Relaxed structures: HfZr2TiN4

One point defect at a time was put into HfZr2TiN4: N vacancy (next to 2 Hf, 2 Ti and 2 Zr); Ti-on-Hf antisite. The perfect cell has 32 atoms. Its lattice was held, and the atoms relaxed.

A neutral N vacancy (next to 2 Hf, 2 Ti and 2 Zr) in HfZr2TiN4 (I4/mmm), 32-atom cell, relaxed in PBEsol (VASP):
{"group": "Fmmm", "cell": {"a": 8.944, "b": 8.944, "c": 17.858}, "sites": [["Hf", "8d", 0.25, 0, 0.25], ["Hf", "8h", 0, 0.2451, 0], ["N", "4a", 0, 0, 0], ["N", "8e", 0.25, 0.25, 0], ["N", "8f", 0.25, 0.25, 0.25], ["N", "8i", 0, 0, 0.2511], ["N", "16m", 0, 0.2499, 0.1257], ["N", "16n", 0.2495, 0, 0.1249], ["Ti", "8c", 0, 0.25, 0.25], ["Ti", "8g", 0.2389, 0, 0], ["Zr", "8i", 0, 0, 0.1259], ["Zr", "8i", 0, 0, 0.374], ["Zr", "16j", 0.25, 0.25, 0.1233]]}

A neutral Ti-on-Hf antisite in HfZr2TiN4 (I4/mmm), 32-atom cell, relaxed in PBEsol (VASP):
{"group": "I4/mmm", "cell": {"a": 6.325, "c": 17.858}, "sites": [["Hf", "2b", 0, 0, 0.5], ["Hf", "4d", 0, 0.5, 0.25], ["N", "4e", 0, 0, 0.1239], ["N", "4e", 0, 0, 0.375], ["N", "8f", 0.25, 0.25, 0.25], ["N", "8g", 0, 0.5, 0.1245], ["N", "8h", 0.2487, 0.2487, 0], ["Ti", "2a", 0, 0, 0], ["Ti", "4c", 0, 0.5, 0], ["Ti", "4e", 0, 0, 0.2498], ["Zr", "16m", 0.248, 0.248, 0.1238]]}
